Relaxed structures: NaAgO

Films of NaAgO with (110) faces were cut to different thicknesses. Each has the bulk's composition, and bare surfaces. The in-plane lattice was held at the bulk's, and all atoms relaxed.

The (110) surface of NaAgO (F-43m), 4.0 Å film, relaxed in PBE (Quantum ESPRESSO):
6
Lattice="5.7055 0 0 0 4.0344 0 0 0 15.0146" pbc="T T F"
Ag 1.832 0 5.85
O 2.194 2.017 6.185
Na 4.532 0 6.652
Na 1.68 2.017 8.362
O 5.047 0 8.829
Ag 4.684 2.017 9.164

The (110) surface of NaAgO (F-43m), 6.0 Å film, relaxed in PBE (Quantum ESPRESSO):
9
Lattice="5.7055 0 0 0 4.0344 0 0 0 17.0291" pbc="T T F"
Ag 2.065 0 6.184
Na 4.861 0 6.31
O 2.305 2.017 6.521
O 5.029 0 8.515
Na 1.048 2.017 8.515
Ag 3.988 2.017 8.515
O 2.305 2.017 10.509
Na 4.861 0 10.719
Ag 2.065 0 10.845

The (110) surface of NaAgO (F-43m), 8.1 Å film, relaxed in PBE (Quantum ESPRESSO):
12
Lattice="5.7055 0 0 0 4.0344 0 0 0 19.0437" pbc="T T F"
Na 5.575 0 6.186
Ag 2.531 0 6.397
O 1.848 2.017 6.429
Ag 4.027 2.017 7.936
O 4.974 0 8.357
Na 1.014 2.017 8.669
Na 3.867 0 10.375
O 2.121 2.017 10.687
Ag 1.175 0 11.107
O 4.701 0 12.614
Ag 5.384 2.017 12.647
Na 2.722 2.017 12.857

The (110) surface of NaAgO (F-43m), 10.1 Å film, relaxed in PBE (Quantum ESPRESSO):
15
Lattice="5.7055 0 0 0 4.0344 0 0 0 21.0583" pbc="T T F"
Na 5.609 0 6.369
Ag 2.644 0 6.461
O 2.061 2.017 6.458
Ag 3.989 2.017 8.234
O 5.239 0 8.591
Na 1.07 2.017 8.56
Ag 1.056 0 10.529
Na 3.846 0 10.529
O 2.372 2.017 10.529
O 5.239 0 12.468
Na 1.07 2.017 12.498
Ag 3.989 2.017 12.824
Ag 2.644 0 14.597
O 2.061 2.017 14.6
Na 5.609 0 14.69
